Relaxed structures: W6IrCo

One point defect at a time was put into W6IrCo: Co vacancy; Ir-on-W antisite; Co-on-Ir antisite. The perfect cell has 32 atoms. Its lattice was held, and the atoms relaxed.

W6IrCo (Pm-3), spin-polarized, relaxed in r2SCAN:
{"group": "Pm-3", "cell": {"a": 4.95}, "sites": [["Co", "1a", 0, 0, 0], ["Ir", "1b", 0.5, 0.5, 0.5], ["W", "6g", 0, 0.2481, 0.5]]}

W6IrCo (Pm-3), spin-polarized, relaxed in r2SCAN+rVV10:
{"group": "Pm-3", "cell": {"a": 4.938}, "sites": [["Co", "1a", 0, 0, 0], ["Ir", "1b", 0.5, 0.5, 0.5], ["W", "6g", 0, 0.2481, 0.5]]}

A neutral Co vacancy in W6IrCo (Pm-3), 32-atom cell, spin-polarized, relaxed in r2SCAN:
{"group": "Im-3", "cell": {"a": 9.901}, "sites": [["Co", "6b", 0, 0, 0.5], ["Ir", "8c", 0.25, 0.25, 0.25], ["W", "24g", 0, 0.1238, 0.2468], ["W", "24g", 0, 0.3758, 0.2507]]}

A neutral Co vacancy in W6IrCo (Pm-3), 32-atom cell, spin-polarized, relaxed in PBEsol:
{"group": "Im-3", "cell": {"a": 9.845}, "sites": [["Co", "6b", 0, 0, 0.5], ["Ir", "8c", 0.25, 0.25, 0.25], ["W", "24g", 0, 0.1239, 0.2463], ["W", "24g", 0, 0.3756, 0.2503]]}

A neutral Co vacancy in W6IrCo (Pm-3), 32-atom cell, spin-polarized, relaxed in r2SCAN+rVV10:
{"group": "Im-3", "cell": {"a": 9.875}, "sites": [["Co", "6b", 0, 0, 0.5], ["Ir", "8c", 0.25, 0.25, 0.25], ["W", "24g", 0, 0.1238, 0.2468], ["W", "24g", 0, 0.3758, 0.2507]]}

A neutral Ir-on-W antisite in W6IrCo (Pm-3), 32-atom cell, spin-polarized, relaxed in r2SCAN:
{"group": "Imm2", "cell": {"a": 9.901, "b": 9.901, "c": 9.901}, "sites": [["Co", "4c", 0.247, 0.5, 0.2504], ["Co", "4c", 0.2491, 0.5, 0.7501], ["Ir", "2a", 0, 0, 0.872], ["Ir", "4d", 0, 0.2507, 0.999], ["Ir", "4d", 0, 0.2528, 0.4994], ["W", "2a", 0, 0, 0.1276], ["W", "2a", 0, 0, 0.374], ["W", "2a", 0, 0, 0.6247], ["W", "2b", 0, 0.5, 0.1238], ["W", "2b", 0, 0.5, 0.3727], ["W", "2b", 0, 0.5, 0.6247], ["W", "2b", 0, 0.5, 0.8729], ["W", "8e", 0.1262, 0.2487, 0.7518], ["W", "8e", 0.1262, 0.2497, 0.2502], ["W", "8e", 0.2476, 0.1238, 0.4998], ["W", "8e", 0.2477, 0.1245, 0.0007]]}

A neutral Ir-on-W antisite in W6IrCo (Pm-3), 32-atom cell, spin-polarized, relaxed in PBEsol:
{"group": "Imm2", "cell": {"a": 9.845, "b": 9.845, "c": 9.845}, "sites": [["Co", "4c", 0.24, 0.5, 0.2526], ["Co", "4c", 0.2401, 0.5, 0.7515], ["Ir", "2a", 0, 0, 0.8718], ["Ir", "4d", 0, 0.255, 0.998], ["Ir", "4d", 0, 0.2573, 0.499], ["W", "2a", 0, 0, 0.1279], ["W", "2a", 0, 0, 0.3736], ["W", "2a", 0, 0, 0.6233], ["W", "2b", 0, 0.5, 0.126], ["W", "2b", 0, 0.5, 0.3737], ["W", "2b", 0, 0.5, 0.6263], ["W", "2b", 0, 0.5, 0.8743], ["W", "8e", 0.1261, 0.2433, 0.7505], ["W", "8e", 0.1261, 0.2448, 0.2498], ["W", "8e", 0.2444, 0.124, 0.9995], ["W", "8e", 0.2456, 0.1239, 0.5004]]}

A neutral Ir-on-W antisite in W6IrCo (Pm-3), 32-atom cell, spin-polarized, relaxed in r2SCAN+rVV10:
{"group": "Imm2", "cell": {"a": 9.875, "b": 9.875, "c": 9.875}, "sites": [["Co", "4c", 0.2471, 0.5, 0.2504], ["Co", "4c", 0.249, 0.5, 0.7502], ["Ir", "2a", 0, 0, 0.872], ["Ir", "4d", 0, 0.2506, 0.999], ["Ir", "4d", 0, 0.2527, 0.4994], ["W", "2a", 0, 0, 0.1276], ["W", "2a", 0, 0, 0.374], ["W", "2a", 0, 0, 0.6247], ["W", "2b", 0, 0.5, 0.1239], ["W", "2b", 0, 0.5, 0.3728], ["W", "2b", 0, 0.5, 0.6248], ["W", "2b", 0, 0.5, 0.873], ["W", "8e", 0.1262, 0.2486, 0.7517], ["W", "8e", 0.1262, 0.2497, 0.2501], ["W", "8e", 0.2477, 0.1245, 0.0006], ["W", "8e", 0.2478, 0.1238, 0.4998]]}

A neutral Co-on-Ir antisite in W6IrCo (Pm-3), 32-atom cell, spin-polarized, relaxed in r2SCAN:
{"group": "Im-3", "cell": {"a": 9.901}, "sites": [["Co", "2a", 0, 0, 0], ["Co", "8c", 0.25, 0.25, 0.25], ["Ir", "6b", 0, 0, 0.5], ["W", "24g", 0, 0.2461, 0.1253], ["W", "24g", 0, 0.2506, 0.374]]}

A neutral Co-on-Ir antisite in W6IrCo (Pm-3), 32-atom cell, spin-polarized, relaxed in PBEsol:
{"group": "Im-3", "cell": {"a": 9.845}, "sites": [["Co", "2a", 0, 0, 0], ["Co", "8c", 0.25, 0.25, 0.25], ["Ir", "6b", 0, 0, 0.5], ["W", "24g", 0, 0.2455, 0.1252], ["W", "24g", 0, 0.2507, 0.3739]]}

A neutral Co-on-Ir antisite in W6IrCo (Pm-3), 32-atom cell, spin-polarized, relaxed in r2SCAN+rVV10:
{"group": "Im-3", "cell": {"a": 9.875}, "sites": [["Co", "2a", 0, 0, 0], ["Co", "8c", 0.25, 0.25, 0.25], ["Ir", "6b", 0, 0, 0.5], ["W", "24g", 0, 0.2461, 0.1253], ["W", "24g", 0, 0.2506, 0.374]]}
